Relaxed structures: Na2CaGeCl6

Hydrostatic pressure was applied to Na2CaGeCl6. The atoms and the lattice relaxed at each pressure.

Na2CaGeCl6 (R3), relaxed in LDA (GPAW):
{"group": "R3", "cell": {"a": 6.774, "c": 17.955}, "sites": [["Ca", "3a", 0, 0, 0.7991], ["Cl", "9b", 0.0114, 0.7055, 0.394], ["Cl", "9b", 0.0173, 0.3149, 0.8956], ["Ge", "3a", 0, 0, 0.3012], ["Na", "3a", 0, 0, 0.5008], ["Na", "3a", 0, 0, 0.9993]]}

Na2CaGeCl6 (R3), at 0.5 GPa, relaxed in r2SCAN (our DFT code):
{"group": "R3", "cell": {"a": 6.888, "c": 18.45}, "sites": [["Ca", "3a", 0, 0, 0.7999], ["Cl", "9b", 0.0118, 0.7039, 0.3941], ["Cl", "9b", 0.0167, 0.3676, 0.5623], ["Ge", "3a", 0, 0, 0.3017], ["Na", "3a", 0, 0, 0.4997], ["Na", "3a", 0, 0, 0.9985]]}

Na2CaGeCl6 (R3), at 0.5 GPa, relaxed in PBEsol (our DFT code):
{"group": "R3", "cell": {"a": 6.875, "c": 18.227}, "sites": [["Ca", "3a", 0, 0, 0.2006], ["Cl", "9b", 0.0389, 0.3501, 0.7716], ["Cl", "9b", 0.0419, 0.6828, 0.2731], ["Ge", "3a", 0, 0, 0.6985], ["Na", "3a", 0, 0, 0.4981], ["Na", "3a", 0, 0, 0.9997]]}

Na2CaGeCl6 (R3), at 0.5 GPa, relaxed in LDA (GPAW):
{"group": "R3", "cell": {"a": 6.746, "c": 17.858}, "sites": [["Ca", "3a", 0, 0, 0.7989], ["Cl", "9b", 0.0095, 0.7039, 0.3942], ["Cl", "9b", 0.0158, 0.3147, 0.8956], ["Ge", "3a", 0, 0, 0.3011], ["Na", "3a", 0, 0, 0.5007], ["Na", "3a", 0, 0, 0.9989]]}

Na2CaGeCl6 (R3), at 1 GPa, relaxed in r2SCAN (our DFT code):
{"group": "R3", "cell": {"a": 6.853, "c": 18.358}, "sites": [["Ca", "3a", 0, 0, 0.2002], ["Cl", "9b", 0.0327, 0.3501, 0.7709], ["Cl", "9b", 0.0355, 0.6766, 0.2724], ["Ge", "3a", 0, 0, 0.6984], ["Na", "3a", 0, 0, 0.0018], ["Na", "3a", 0, 0, 0.5008]]}

Na2CaGeCl6 (R3), at 1 GPa, relaxed in PBEsol (our DFT code):
{"group": "R3", "cell": {"a": 6.843, "c": 18.115}, "sites": [["Ca", "3a", 0, 0, 0.2008], ["Cl", "9b", 0.0374, 0.3505, 0.7715], ["Cl", "9b", 0.0403, 0.6809, 0.2729], ["Ge", "3a", 0, 0, 0.6987], ["Na", "3a", 0, 0, 0.4984], ["Na", "3a", 0, 0, 0]]}

Na2CaGeCl6 (R3), at 1 GPa, relaxed in LDA (GPAW):
{"group": "R3", "cell": {"a": 6.718, "c": 17.768}, "sites": [["Ca", "3a", 0, 0, 0.7988], ["Cl", "9b", 0.008, 0.7025, 0.3943], ["Cl", "9b", 0.0141, 0.3144, 0.8958], ["Ge", "3a", 0, 0, 0.3009], ["Na", "3a", 0, 0, 0.5002], ["Na", "3a", 0, 0, 0.9987]]}

Na2CaGeCl6 (R3), at 2 GPa, relaxed in r2SCAN (our DFT code):
{"group": "R3", "cell": {"a": 6.789, "c": 18.193}, "sites": [["Ca", "3a", 0, 0, 0.7996], ["Cl", "9b", 0.0066, 0.699, 0.3947], ["Cl", "9b", 0.013, 0.3164, 0.8961], ["Ge", "3a", 0, 0, 0.3014], ["Na", "3a", 0, 0, 0.4983], ["Na", "3a", 0, 0, 0.9974]]}

Na2CaGeCl6 (R3), at 2 GPa, relaxed in PBEsol (our DFT code):
{"group": "R3", "cell": {"a": 6.783, "c": 17.918}, "sites": [["Ca", "3a", 0, 0, 0.7988], ["Cl", "9b", 0.0106, 0.7039, 0.3941], ["Cl", "9b", 0.0172, 0.3158, 0.8954], ["Ge", "3a", 0, 0, 0.301], ["Na", "3a", 0, 0, 0.501], ["Na", "3a", 0, 0, 0.9994]]}

Na2CaGeCl6 (R3), at 2 GPa, relaxed in LDA (GPAW):
{"group": "R3", "cell": {"a": 6.669, "c": 17.596}, "sites": [["Ca", "3a", 0, 0, 0.2016], ["Cl", "9b", 0.0308, 0.3525, 0.7707], ["Cl", "9b", 0.0331, 0.6714, 0.2719], ["Ge", "3a", 0, 0, 0.6993], ["Na", "3a", 0, 0, 0.002], ["Na", "3a", 0, 0, 0.5004]]}
